Relaxed structures: Sn4GeSeTe4

Hydrostatic pressure was applied to Sn4GeSeTe4. The atoms and the lattice relaxed at each pressure.

Sn4GeSeTe4 (R3m), at 1.5 GPa, relaxed in PBE (VASP):
{"group": "R3m", "cell": {"a": 4.37, "c": 54.284}, "sites": [["Ge", "3a", 0, 0, 0.0016], ["Se", "3a", 0, 0, 0.6989], ["Sn", "3a", 0, 0, 0.1992], ["Sn", "3a", 0, 0, 0.3925], ["Sn", "3a", 0, 0, 0.6026], ["Sn", "3a", 0, 0, 0.7959], ["Te", "3a", 0, 0, 0.0973], ["Te", "3a", 0, 0, 0.3076], ["Te", "3a", 0, 0, 0.5006], ["Te", "3a", 0, 0, 0.9039]]}

Sn4GeSeTe4 (R3m), at 3 GPa, relaxed in PBE (VASP):
{"group": "R3m", "cell": {"a": 4.332, "c": 53.411}, "sites": [["Ge", "3a", 0, 0, 0.0023], ["Se", "3a", 0, 0, 0.6982], ["Sn", "3a", 0, 0, 0.1997], ["Sn", "3a", 0, 0, 0.3928], ["Sn", "3a", 0, 0, 0.6033], ["Sn", "3a", 0, 0, 0.7963], ["Te", "3a", 0, 0, 0.0966], ["Te", "3a", 0, 0, 0.3073], ["Te", "3a", 0, 0, 0.5001], ["Te", "3a", 0, 0, 0.9035]]}

Sn4GeSeTe4 (R3m), at 4.5 GPa, relaxed in PBE (VASP):
{"group": "R3m", "cell": {"a": 4.297, "c": 52.796}, "sites": [["Ge", "3a", 0, 0, 0.9972], ["Se", "3a", 0, 0, 0.3024], ["Sn", "3a", 0, 0, 0.2034], ["Sn", "3a", 0, 0, 0.3962], ["Sn", "3a", 0, 0, 0.607], ["Sn", "3a", 0, 0, 0.7999], ["Te", "3a", 0, 0, 0.0968], ["Te", "3a", 0, 0, 0.5003], ["Te", "3a", 0, 0, 0.6929], ["Te", "3a", 0, 0, 0.9038]]}
